Computed properties of W3ReSe8 (Pmm2)

This crystal was derived from W3MoSe8 (Pmm2; itself made from WSe2 by substitution) by replacing Mo by Re.

VASP relaxed the cell in PBE+D3(BJ), with PBE PAW potentials (Se, W_sv, Re), a 450 eV cutoff, Gaussian smearing of 0.1 eV.

Computing times, on virtual CPUs of a shared server
Method | k-points | One run
PBE+D3(BJ) (VASP) | 10×3×6 | 3 min on 4 CPUs
r2SCAN (VASP) | 10×3×6 | 8.5 min on 4 CPUs
One run is the wall time to compute the 12-atom cell from scratch, at fixed geometry with those k-points, plus any analysis of its bands, orbitals and charges, which differs between methods.

The density of states is a broadened average over interpolated bands, and can be 20% or more from the value at the Fermi level itself.

The crystal is orthorhombic (Pmm2). Its primitive cell in JSON:
{"lattice_angstrom": [[-3.2609, 0.0, 0.0], [0.0, 12.8006, 0.0], [0.0, 0.0, -5.6805]], "species": ["Se", "Se", "Se", "Se", "Se", "Se", "Se", "Se", "Re", "W", "W", "W"], "fractional": [[0.5, 0.8615, 0.8318], [0.0, 0.3681, 0.666], [0.5, 0.1385, 0.8318], [0.0, 0.6319, 0.666], [0.0, 0.8749, 0.3355], [0.5, 0.3676, 0.1668], [0.0, 0.1251, 0.3355], [0.5, 0.6324, 0.1668], [0.5, 0.0, 0.1411], [0.0, 0.0, 0.6917], [0.5, 0.5, 0.8341], [0.0, 0.5, 0.3329]]}

Formation energy (eV/atom): PBE+D3(BJ) gives −0.442
Volume per atom (Å³): PBE+D3(BJ) gives 19.76
Density of states within 0.4 eV of E_F (states/eV per atom): PBE+D3(BJ) gives 0.21

It has no band gap in PBE+D3(BJ), and the states at the Fermi level are mainly Re d and W d.